Relaxed structures: TlCl

Films of TlCl with (001) faces were cut to different thicknesses. Each has the bulk's composition, and bare surfaces. The in-plane lattice was held at the bulk's, and all atoms relaxed.

TlCl (Fm-3m), relaxed in HSE06 (VASP):
{"group": "Fm-3m", "cell": {"a": 6.513}, "sites": [["Cl", "4b", 0, 0, 0.5], ["Tl", "4a", 0, 0, 0]]}

The (001) surface of TlCl (Fm-3m), 9.5 Å film, relaxed in HSE06 (VASP):
6
Lattice="4.605 0 0 0 4.605 0 0 0 19.3299" pbc="T T F"
Cl 0 0 6.506
Tl 2.302 2.302 6.481
Tl 0 0 9.665
Cl 2.302 2.302 9.665
Cl 0 0 12.824
Tl 2.302 2.302 12.849

The (001) surface of TlCl (Fm-3m), 9.5 Å film, relaxed in PBEsol (Quantum ESPRESSO):
6
Lattice="4.47 0 0 0 4.47 0 0 0 19.3299" pbc="T T F"
Cl 0 0 6.573
Tl 2.235 2.235 6.565
Tl 0 0 9.665
Cl 2.235 2.235 9.665
Cl 0 0 12.757
Tl 2.235 2.235 12.765

The (001) surface of TlCl (Fm-3m), 9.5 Å film, relaxed in r2SCAN (VASP):
6
Lattice="4.5462 0 0 0 4.5462 0 0 0 19.3299" pbc="T T F"
Cl 0 0 6.538
Tl 2.273 2.273 6.515
Tl 0 0 9.665
Cl 2.273 2.273 9.665
Cl 0 0 12.792
Tl 2.273 2.273 12.815

The (001) surface of TlCl (Fm-3m), 9.5 Å film, relaxed in LDA (SIESTA):
6
Lattice="4.4019 0 0 0 4.4019 0 0 0 19.3299" pbc="T T F"
Cl 0 0 6.617
Tl 2.201 2.201 6.609
Tl 0 0 9.665
Cl 2.201 2.201 9.665
Cl 0 0 12.713
Tl 2.201 2.201 12.721

The (001) surface of TlCl (Fm-3m), 12.7 Å film, relaxed in HSE06 (VASP):
8
Lattice="4.605 0 0 0 4.605 0 0 0 22.4948" pbc="T T F"
Tl 2.302 2.302 6.332
Cl 0 0 6.578
Cl 2.302 2.302 9.323
Tl 0 0 9.579
Tl 2.302 2.302 12.916
Cl 0 0 13.171
Cl 2.302 2.302 15.917
Tl 0 0 16.162

The (001) surface of TlCl (Fm-3m), 12.7 Å film, relaxed in PBEsol (Quantum ESPRESSO):
8
Lattice="4.47 0 0 0 4.47 0 0 0 22.4948" pbc="T T F"
Tl 2.235 2.235 6.454
Cl 0 0 6.727
Cl 2.235 2.235 9.397
Tl 0 0 9.69
Tl 2.235 2.235 12.804
Cl 0 0 13.098
Cl 2.235 2.235 15.768
Tl 0 0 16.04

The (001) surface of TlCl (Fm-3m), 12.7 Å film, relaxed in r2SCAN (VASP):
8
Lattice="4.5462 0 0 0 4.5462 0 0 0 22.4948" pbc="T T F"
Tl 2.273 2.273 6.355
Cl 0 0 6.695
Cl 2.273 2.273 9.308
Tl 0 0 9.667
Tl 2.273 2.273 12.828
Cl 0 0 13.186
Cl 2.273 2.273 15.8
Tl 0 0 16.14

The (001) surface of TlCl (Fm-3m), 12.7 Å film, relaxed in LDA (SIESTA):
8
Lattice="4.4019 0 0 0 4.4019 0 0 0 22.4948" pbc="T T F"
Tl 2.201 2.201 6.519
Cl 0 0 6.816
Cl 2.201 2.201 9.446
Tl 0 0 9.767
Tl 2.201 2.201 12.728
Cl 0 0 13.049
Cl 2.201 2.201 15.678
Tl 0 0 15.975

The (001) surface of TlCl (Fm-3m), 15.8 Å film, relaxed in HSE06 (VASP):
10
Lattice="4.605 0 0 0 4.605 0 0 0 25.6597" pbc="T T F"
Tl 2.302 2.302 6.349
Cl 0 0 6.453
Cl 2.302 2.302 9.447
Tl 0 0 9.536
Cl 0 0 12.83
Tl 2.302 2.302 12.83
Tl 0 0 16.124
Cl 2.302 2.302 16.213
Cl 0 0 19.207
Tl 2.302 2.302 19.311

The (001) surface of TlCl (Fm-3m), 15.8 Å film, relaxed in PBEsol (Quantum ESPRESSO):
10
Lattice="4.47 0 0 0 4.47 0 0 0 25.6597" pbc="T T F"
Tl 2.235 2.235 6.528
Cl 0 0 6.612
Tl 0 0 9.644
Cl 2.235 2.235 9.566
Cl 0 0 12.83
Tl 2.235 2.235 12.83
Tl 0 0 16.016
Cl 2.235 2.235 16.094
Cl 0 0 19.048
Tl 2.235 2.235 19.131

The (001) surface of TlCl (Fm-3m), 15.8 Å film, relaxed in r2SCAN (VASP):
10
Lattice="4.5462 0 0 0 4.5462 0 0 0 25.6597" pbc="T T F"
Tl 2.273 2.273 6.418
Cl 0 0 6.54
Cl 2.273 2.273 9.49
Tl 0 0 9.597
Cl 0 0 12.83
Tl 2.273 2.273 12.83
Tl 0 0 16.063
Cl 2.273 2.273 16.169
Cl 0 0 19.119
Tl 2.273 2.273 19.242

The (001) surface of TlCl (Fm-3m), 15.8 Å film, relaxed in LDA (SIESTA):
10
Lattice="4.4019 0 0 0 4.4019 0 0 0 25.6597" pbc="T T F"
Tl 2.201 2.201 6.626
Cl 0 0 6.715
Cl 2.201 2.201 9.64
Tl 0 0 9.719
Cl 0 0 12.83
Tl 2.201 2.201 12.83
Tl 0 0 15.941
Cl 2.201 2.201 16.019
Cl 0 0 18.945
Tl 2.201 2.201 19.033

The (001) surface of TlCl (Fm-3m), 19.0 Å film, relaxed in HSE06 (VASP):
12
Lattice="4.605 0 0 0 4.605 0 0 0 28.8247" pbc="T T F"
Tl 2.302 2.302 6.249
Cl 0 0 6.457
Cl 2.302 2.302 9.263
Tl 0 0 9.479
Tl 2.302 2.302 12.774
Cl 0 0 12.966
Cl 2.302 2.302 15.859
Tl 0 0 16.051
Tl 2.302 2.302 19.345
Cl 0 0 19.562
Cl 2.302 2.302 22.367
Tl 0 0 22.576

The (001) surface of TlCl (Fm-3m), 19.0 Å film, relaxed in PBEsol (Quantum ESPRESSO):
12
Lattice="4.47 0 0 0 4.47 0 0 0 28.8247" pbc="T T F"
Tl 2.235 2.235 6.461
Cl 0 0 6.698
Cl 2.235 2.235 9.421
Tl 0 0 9.677
Tl 2.235 2.235 12.777
Cl 0 0 13.021
Cl 2.235 2.235 15.804
Tl 0 0 16.048
Tl 2.235 2.235 19.148
Cl 0 0 19.403
Cl 2.235 2.235 22.127
Tl 0 0 22.364

The (001) surface of TlCl (Fm-3m), 19.0 Å film, relaxed in r2SCAN (VASP):
12
Lattice="4.5462 0 0 0 4.5462 0 0 0 28.8247" pbc="T T F"
Tl 2.273 2.273 6.298
Cl 0 0 6.612
Cl 2.273 2.273 9.266
Tl 0 0 9.598
Tl 2.273 2.273 12.737
Cl 0 0 13.054
Cl 2.273 2.273 15.77
Tl 0 0 16.088
Tl 2.273 2.273 19.227
Cl 0 0 19.559
Cl 2.273 2.273 22.213
Tl 0 0 22.526

The (001) surface of TlCl (Fm-3m), 19.0 Å film, relaxed in LDA (SIESTA):
12
Lattice="4.4019 0 0 0 4.4019 0 0 0 28.8247" pbc="T T F"
Tl 2.201 2.201 6.58
Cl 0 0 6.847
Cl 2.201 2.201 9.521
Tl 0 0 9.808
Tl 2.201 2.201 12.773
Cl 0 0 13.053
Cl 2.201 2.201 15.772
Tl 0 0 16.052
Tl 2.201 2.201 19.016
Cl 0 0 19.303
Cl 2.201 2.201 21.977
Tl 0 0 22.244
